Relaxed structures: SnSiC2

In SnSiC2, every Sn atom was replaced by Ge or Pb. Each began in the structure of SnSiC2, and the atoms and the lattice relaxed within its symmetry.

GeSiC2 (I-42d), relaxed in PBE (VASP):
{"group": "I-42d", "cell": {"a": 4.492, "c": 8.977}, "sites": [["C", "8d", 0.2315, 0.25, 0.625], ["Ge", "4a", 0, 0, 0], ["Si", "4b", 0, 0, 0.5]]}

PbSiC2 (I-42d), relaxed in PBE (VASP):
{"group": "I-42d", "cell": {"a": 4.873, "c": 9.442}, "sites": [["C", "8d", 0.1791, 0.25, 0.625], ["Pb", "4a", 0, 0, 0], ["Si", "4b", 0, 0, 0.5]]}

PbSiC2 (I-42d), held on the lattice of SnSiC2, relaxed in PBE (VASP):
{"group": "I-42d", "cell": {"a": 4.745, "c": 9.314}, "sites": [["C", "8d", 0.1804, 0.25, 0.625], ["Pb", "4a", 0, 0, 0], ["Si", "4b", 0, 0, 0.5]]}
